W2MoCo (R-3m)

The starting structure is that of Mo (Fm-3m), with 1/2 of the Mo replaced by W and 1/4 of the Mo replaced by Co in one ordered arrangement.

How was it computed?
Structure relaxed by r2SCAN in our DFT code. Also run on that structure: the hybrid HSE06 (our DFT code). Relaxed separately: PBEsol (our DFT code).

Computing times, on virtual CPUs of a shared AMD EPYC server
Method | k-points | One run
r2SCAN (our DFT code) | 15×15×15 | 2.8 min on 2 CPUs
r2SCAN (VASP) | 15×15×15 | not given
PBEsol (our DFT code) | 15×15×15 | 2.3 min on 1 CPU
HSE06 (our DFT code) | 12×12×12 | 3.3 min on 16 CPUs
One run is the wall time to compute the 4-atom cell from scratch, at fixed geometry with those k-points, plus any analysis of its bands, orbitals and charges, which differs between methods.

A machine-learned potential finds that this structure, once disturbed, distorts and gains at least 273 meV per atom. r2SCAN tends to overstate a metal's moments. HSE06 tends to make a metal's bands too wide and its moments too large, so a GGA is often nearer to measurement. The density of states is a broadened average over interpolated bands, and can be 20% or more from the value at the Fermi level itself. Bulk W2MoCo was computed with parallel spins. At its relaxed geometry under PBEsol, the lower of two antiparallel starts ends within 15 meV per magnetic atom, so the true order is left open. That test may not hold for r2SCAN, which finds much larger moments.

What does the calculation predict?
Formation energy (eV/atom): r2SCAN gives 0.441, PBEsol gives 0.362
Spin moment per atom (μB): r2SCAN gives 0.39, HSE06 gives 0.46, PBEsol gives 0.19
Volume per atom (Å³): r2SCAN gives 14.95, PBEsol gives 14.53
Density of states at E_F (states/eV per atom): r2SCAN gives 0.74, HSE06 gives 0.56, PBEsol gives 0.98

It has no band gap in r2SCAN, and the states at the Fermi level are mainly W d, Mo d and Co d. It has none in HSE06 either.

What is known of its stability?
At 0 K, PBEsol finds it unstable, with imaginary vibration at the zone centre (down to 36i cm⁻¹). In r2SCAN it is unstable against its elements.

Where are the atoms?
data_W2MoCo
_symmetry_space_group_name_H-M 'R-3m'
_symmetry_Int_Tables_number 166
_cell_length_a 2.724
_cell_length_b 2.724
_cell_length_c 27.909
_cell_angle_alpha 90
_cell_angle_beta 90
_cell_angle_gamma 120
loop_
_atom_site_label
_atom_site_fract_x
_atom_site_fract_y
_atom_site_fract_z
Co1 0 0 0
Mo1 0 0 0.5
W1 0 0 0.2556